Computed properties of Sr2PtP (Amm2)

Sr2PtP was derived from Ca2PtP (Amm2) by replacing Ca by Sr.

Structure relaxed by r2SCAN in our DFT code. Relaxed separately: the hybrid HSE06 (our DFT code).

Computing times, on virtual CPUs of a shared AMD EPYC server
Method | k-points | One run
r2SCAN (our DFT code) | 8×9×9 | 76 s on 1 CPU
SCAN (GPAW) | 8×9×9 | not given
HSE06 (our DFT code) | 7×7×7 | 2 min on 4 CPUs
One run is the wall time to compute the 4-atom cell from scratch, at fixed geometry with those k-points, plus any analysis of its bands, orbitals and charges, which differs between methods.

The formation energy's elemental references include orthorhombic P. The plasma energy is the unscreened one, from the bands' slopes on the Fermi surface, which was sampled on a fine grid of its own, and not on the k-mesh. It is not the plasmon's energy, which is shifted by transitions between bands. Among metals that have been measured, Drude fits to optical data mostly come within 10% of such values for simple and noble metals. They are up to about 40% lower for transition metals and their compounds, and lower still for strongly correlated ones. The mean over directions is a root mean square. Spin-orbit coupling can matter with Pt: in tests on metals with 5d elements, it lowered the plasma energy by 5% typically and 17% at most. The resistivity is only the part that phonons cause in a perfect, ordered crystal, by the Boltzmann equation with harmonic phonons and no thermal expansion. In tests, half of 74 compounds measured 1.1 to 2 times r2SCAN's value, or 1.2 to 2.1 times PBEsol's, in part from their defects. A quarter measured more, carbides often several times as much, and a few about a third less than was computed. Spin-orbit coupling is left out, and can matter with Pt: in tests with Ta, W, Re, Ir and Pt, leaving it out put the resistivity 4 to 36% low. With a mean free path under about 3 nm a real metal's resistivity begins to saturate. That is left out, and may be why PBEsol puts titanium's and vanadium's about 25% high. Vanadium's is 60% high in r2SCAN, which makes its coupling too strong. The mean over directions is the inverse of the mean conductivity, and is near a polycrystal's value. HSE06 tends to make a metal's bands too wide and its moments too large, so a GGA is often nearer to measurement.

The crystal is orthorhombic (Amm2). Its primitive cell in POSCAR format:
Sr2PtP
1.0
4.4118 0 0
0 2.287 5.2267
0 -2.287 5.2267
P Sr Pt
1 2 1
Direct
0.5 0.4035 0.4035
0 0.9988 0.9988
0.5 0.7098 0.7098
0 0.306 0.306

Formation energy (eV/atom): r2SCAN gives −1.041, HSE06 gives −0.985
Volume per atom (Å³): r2SCAN gives 26.37, HSE06 gives 26.54
Resistivity from phonons at 300 K (mean over directions), in μΩ cm: r2SCAN gives 105.3
Drude plasma energy (mean over directions), in eV: r2SCAN gives 2.59

It has no band gap in r2SCAN. It has none in HSE06 either. PBEsol in our DFT code disagrees on the resistivity from phonons at 300 K (mean over directions), giving 70.2 μΩ cm.

At 0 K, r2SCAN finds no imaginary vibration in a supercell of 108 atoms.